Crystal record: Hf2TaNbC2N2 (R3m)

This crystal was modelled from HfNbCN (R3m) by making a 1 + 1 superlattice of Nb and Ta (0001) planes.

Method
PBE: plane-wave DFT (VASP), gave the structure
PET-OMat-S: machine-learned potential, relaxed for itself

Computing times, on virtual CPUs of a shared server
Method | k-points | One run
PBE (VASP) | 12×12×12 | 2 min on 4 CPUs
r2SCAN (VASP) | 12×12×12 | 2.6 min on 12 CPUs
PET-OMat-S | n/a | under 1 s on 1 CPU
One run is the wall time to compute the 8-atom cell from scratch, at fixed geometry with those k-points, plus any analysis of its bands, orbitals and charges, which differs between methods.

The density of states is a broadened average over interpolated bands, and can be 20% or more from the value at the Fermi level itself. The formation energy's elemental references include diamond-cubic C.

Properties
Method | Formation energy (eV/atom) | Volume per atom (Å³) | Bulk modulus (GPa) | Density of states within 0.4 eV of E_F (states/eV per atom)
PBE | −1.149 | 11.55 | n/a | 0.31
PET-OMat-S | −1.153 | 11.60 | 264 | n/a

It has no band gap in PBE, and the states at the Fermi level are mainly Nb d, Ta d and Hf d.

Stability
At 0 K, PET-OMat-S finds no imaginary vibration in a supercell of 32 atoms.

Structure
The crystal is trigonal (R3m). Its primitive cell in POSCAR format:
Hf2TaNbC2N2
1.0
1.5962 -2.7647 0
-3.1924 0 0
0 -1.8431 -10.4666
C N Ta Nb Hf
2 2 1 1 2
Direct
0.7523 0.3762 0.8715
0.7512 0.8756 0.3732
0.2482 0.1241 0.6277
0.2502 0.6251 0.1247
0.4968 0.7484 0.7549
0.497 0.2485 0.2545
0.0015 0.0008 0.9977
0.0027 0.5014 0.4959